Relaxed structures: Mo2S2SeTe

One point defect at a time was put into Mo2S2SeTe: Se vacancy; Se-on-Mo antisite (next to 3 S and 3 Te). The perfect cell has 24 atoms. Its lattice was held, and the atoms relaxed.

A neutral Se vacancy in Mo2S2SeTe (P3m1), 24-atom cell, spin-polarized, relaxed in rev-vdW-DF2 (VASP):
{"group": "P3m1", "cell": {"a": 6.581, "c": 12.958}, "sites": [["Mo", "1a", 0, 0, 0.7281], ["Mo", "1b", "1/3", "2/3", 0.265], ["Mo", "3d", 0.3261, 0.1631, 0.2648], ["Mo", "3d", 0.5001, 0.0001, 0.7287], ["S", "1a", 0, 0, 0.3815], ["S", "1b", "1/3", "2/3", 0.6133], ["S", "3d", 0.3336, 0.1668, 0.6132], ["S", "3d", 0.5033, 0.0067, 0.3808], ["Se", "3d", 0.0019, 0.501, 0.1344], ["Te", "1b", "1/3", "2/3", 0.8781], ["Te", "3d", 0.3326, 0.1663, 0.8783]]}

A neutral Se-on-Mo antisite (next to 3 S and 3 Te) in Mo2S2SeTe (P3m1), 24-atom cell, relaxed in rev-vdW-DF2 (VASP):
{"group": "P3m1", "cell": {"a": 6.581, "c": 12.958}, "sites": [["Mo", "1b", "1/3", "2/3", 0.2658], ["Mo", "3d", 0.3337, 0.1669, 0.2662], ["Mo", "3d", 0.5004, 0.0008, 0.7326], ["S", "1a", 0, 0, 0.3832], ["S", "1b", "1/3", "2/3", 0.6203], ["S", "3d", 0.0008, 0.5004, 0.3828], ["S", "3d", 0.3666, 0.1833, 0.6061], ["Se", "1a", 0, 0, 0.136], ["Se", "1a", 0, 0, 0.6806], ["Se", "3d", 0.5, 0, 0.1353], ["Te", "1b", "1/3", "2/3", 0.8805], ["Te", "3d", 0.3363, 0.1682, 0.8883]]}
